Relaxed structures: CsLiSnCl6

In CsLiSnCl6, a fraction x of the Cl atoms was replaced by Br. Every composition used one cell of 9 atoms with 6 of these sites, and the atoms and the lattice relaxed.

CsLiSnCl6 (P312), relaxed in r2SCAN (our DFT code):
{"group": "P312", "cell": {"a": 6.537, "c": 7.866}, "sites": [["Cl", "6l", 0.3734, 0.0141, 0.6795], ["Cs", "1a", 0, 0, 0], ["Li", "1d", "1/3", "2/3", 0.5], ["Sn", "1f", "2/3", "1/3", 0.5]]}

CsLiSnCl6 (P312), relaxed in PBEsol+D3(BJ) (GPAW):
{"group": "P312", "cell": {"a": 6.382, "c": 7.577}, "sites": [["Cl", "6l", 0.3699, 0.0079, 0.6865], ["Cs", "1a", 0, 0, 0], ["Li", "1d", "1/3", "2/3", 0.5], ["Sn", "1f", "2/3", "1/3", 0.5]]}

CsLiSnCl6 (P312), relaxed in r2SCAN+D3(BJ) (our DFT code):
{"group": "P312", "cell": {"a": 6.473, "c": 7.806}, "sites": [["Cl", "6l", 0.3711, 0.0118, 0.6809], ["Cs", "1a", 0, 0, 0], ["Li", "1d", "1/3", "2/3", 0.5], ["Sn", "1f", "2/3", "1/3", 0.5]]}

CsLiSnCl6 (P312), relaxed in OFR2 (VASP):
{"group": "P312", "cell": {"a": 6.429, "c": 7.755}, "sites": [["Cl", "6l", 0.3696, 0.0097, 0.6817], ["Cs", "1a", 0, 0, 0], ["Li", "1d", "1/3", "2/3", 0.5], ["Sn", "1f", "2/3", "1/3", 0.5]]}

CsLiSnCl6 (P312), relaxed in rev-vdW-DF2 (CP2K):
{"group": "P312", "cell": {"a": 6.566, "c": 7.786}, "sites": [["Cl", "6l", 0.3734, 0.0073, 0.6853], ["Cs", "1a", 0, 0, 0], ["Li", "1d", "1/3", "2/3", 0.5], ["Sn", "1f", "2/3", "1/3", 0.5]]}

CsLiSnBr2Cl4 (C2), relaxed in PBEsol (our DFT code):
{"group": "C2", "cell": {"a": 6.68, "b": 11.358, "c": 7.829, "beta": 93.51}, "sites": [["Br", "4c", 0.2133, 0.8153, 0.7104], ["Cl", "4c", 0.1556, 0.4897, 0.6725], ["Cl", "4c", 0.1963, 0.1834, 0.6726], ["Cs", "2a", 0, 0.0376, 0], ["Li", "2b", 0, 0.6565, 0.5], ["Sn", "2b", 0, 0.3293, 0.5]]}

CsLiSnBr2Cl4 (C2), relaxed in r2SCAN (our DFT code):
{"group": "C2", "cell": {"a": 6.721, "b": 11.444, "c": 7.953, "beta": 93.7}, "sites": [["Br", "4c", 0.2175, 0.8166, 0.7102], ["Cl", "4c", 0.159, 0.4875, 0.6688], ["Cl", "4c", 0.1958, 0.1833, 0.6685], ["Cs", "2a", 0, 0.0408, 0], ["Li", "2b", 0, 0.6554, 0.5], ["Sn", "2b", 0, 0.329, 0.5]]}

CsLiSnBr2Cl4 (C2), relaxed in r2SCAN+D3(BJ) (our DFT code):
{"group": "C2", "cell": {"a": 6.654, "b": 11.324, "c": 7.877, "beta": 93.72}, "sites": [["Br", "4c", 0.2163, 0.8166, 0.7132], ["Cl", "4c", 0.1611, 0.4883, 0.6699], ["Cl", "4c", 0.1977, 0.1819, 0.6696], ["Cs", "2a", 0, 0.0412, 0], ["Li", "2b", 0, 0.6563, 0.5], ["Sn", "2b", 0, 0.3288, 0.5]]}

CsLiSnBr4Cl2 (C2), relaxed in PBEsol (our DFT code):
{"group": "C2", "cell": {"a": 6.696, "b": 11.771, "c": 7.957, "beta": 92.41}, "sites": [["Br", "4c", 0.1187, 0.5012, 0.3046], ["Br", "4c", 0.1603, 0.8139, 0.3044], ["Cl", "4c", 0.1803, 0.1779, 0.3329], ["Cs", "2a", 0, 0.0266, 0], ["Li", "2b", 0, 0.323, 0.5], ["Sn", "2b", 0, 0.6642, 0.5]]}

CsLiSnBr4Cl2 (C2), relaxed in PBEsol+D3(BJ) (GPAW):
{"group": "C2", "cell": {"a": 6.553, "b": 11.562, "c": 7.779, "beta": 92.6}, "sites": [["Br", "4c", 0.1191, 0.4988, 0.2991], ["Br", "4c", 0.1598, 0.8151, 0.298], ["Cl", "4c", 0.1744, 0.1775, 0.3312], ["Cs", "2a", 0, 0.0274, 0], ["Li", "2b", 0, 0.3259, 0.5], ["Sn", "2b", 0, 0.6638, 0.5]]}

CsLiSnBr4Cl2 (C2), relaxed in r2SCAN+D3(BJ) (our DFT code):
{"group": "C2", "cell": {"a": 6.682, "b": 11.758, "c": 7.997, "beta": 92.65}, "sites": [["Br", "4c", 0.1184, 0.5012, 0.3042], ["Br", "4c", 0.1551, 0.814, 0.303], ["Cl", "4c", 0.1779, 0.1764, 0.3364], ["Cs", "2a", 0, 0.029, 0], ["Li", "2b", 0, 0.3239, 0.5], ["Sn", "2b", 0, 0.6638, 0.5]]}

CsLiSnBr4Cl2 (C2), relaxed in rev-vdW-DF2 (CP2K):
{"group": "C2", "cell": {"a": 6.776, "b": 11.893, "c": 8.01, "beta": 92.33}, "sites": [["Br", "4c", 0.1147, 0.4984, 0.2998], ["Br", "4c", 0.1613, 0.8135, 0.2985], ["Cl", "4c", 0.176, 0.1791, 0.3336], ["Cs", "2a", 0, 0.031, 0], ["Li", "2b", 0, 0.3233, 0.5], ["Sn", "2b", 0, 0.6639, 0.5]]}

CsLiSnBr5Cl (P1), relaxed in PBEsol (our DFT code):
9
Lattice="6.7466 -0.0644 -0.1006 -3.4291 5.9805 0.163 -0.1174 0.1517 8.0345" pbc="T T T"
Cs -3.342 5.828 0.284
Br 4.169 0.161 2.402
Br 1.198 2.34 2.448
Cl 4.493 3.74 2.639
Sn 3.293 2.048 4.002
Li -0.149 4.062 4.055
Br 2.312 0.09 5.436
Br 5.44 2.109 5.49
Br 2.132 3.828 5.531

CsLiSnBr5Cl (P1), relaxed in r2SCAN (our DFT code):
9
Lattice="6.8115 -0.0703 -0.1065 -3.4666 6.0462 0.1757 -0.1238 0.1642 8.1542" pbc="T T T"
Cs 3.437 5.809 0.186
Br 4.215 0.196 2.452
Br 1.22 2.357 2.501
Cl 4.515 3.782 2.71
Sn 3.32 2.075 4.061
Li -0.158 4.111 4.12
Br 2.328 0.115 5.493
Br 5.467 2.119 5.558
Br 2.164 3.857 5.599

CsLiSnBr5Cl (P1), relaxed in r2SCAN+D3(BJ) (our DFT code):
9
Lattice="6.7385 -0.0718 -0.1114 -3.4314 5.9949 0.1779 -0.1296 0.1644 8.062" pbc="T T T"
Cs 3.401 5.754 0.181
Br 4.169 0.185 2.397
Br 1.185 2.342 2.453
Cl 4.469 3.761 2.667
Sn 3.278 2.055 4.012
Li -0.152 4.078 4.077
Br 2.292 0.099 5.443
Br 5.419 2.099 5.51
Br 2.126 3.833 5.552

CsLiSnBr6 (P312), relaxed in PBEsol (our DFT code):
{"group": "P312", "cell": {"a": 6.867, "c": 8.126}, "sites": [["Br", "6l", 0.3684, 0.0081, 0.686], ["Cs", "1a", 0, 0, 0], ["Li", "1d", "1/3", "2/3", 0.5], ["Sn", "1f", "2/3", "1/3", 0.5]]}

CsLiSnBr6 (P312), relaxed in r2SCAN (our DFT code):
{"group": "P312", "cell": {"a": 6.941, "c": 8.252}, "sites": [["Br", "6l", 0.3696, 0.012, 0.6835], ["Cs", "1a", 0, 0, 0], ["Li", "1d", "1/3", "2/3", 0.5], ["Sn", "1f", "2/3", "1/3", 0.5]]}

CsLiSnBr6 (P312), relaxed in PBEsol+D3(BJ) (GPAW):
{"group": "P312", "cell": {"a": 6.737, "c": 7.946}, "sites": [["Br", "6l", 0.3647, 0.0043, 0.6905], ["Cs", "1a", 0, 0, 0], ["Li", "1d", "1/3", "2/3", 0.5], ["Sn", "1f", "2/3", "1/3", 0.5]]}

CsLiSnBr6 (P312), relaxed in r2SCAN+D3(BJ) (our DFT code):
{"group": "P312", "cell": {"a": 6.87, "c": 8.162}, "sites": [["Br", "6l", 0.3676, 0.0097, 0.6856], ["Cs", "1a", 0, 0, 0], ["Li", "1d", "1/3", "2/3", 0.5], ["Sn", "1f", "2/3", "1/3", 0.5]]}

CsLiSnBr6 (P312), relaxed in rev-vdW-DF2 (CP2K):
{"group": "P312", "cell": {"a": 6.953, "c": 8.187}, "sites": [["Br", "6l", 0.3681, 0.0039, 0.6894], ["Cs", "1a", 0, 0, 0], ["Li", "1d", "1/3", "2/3", 0.5], ["Sn", "1f", "2/3", "1/3", 0.5]]}
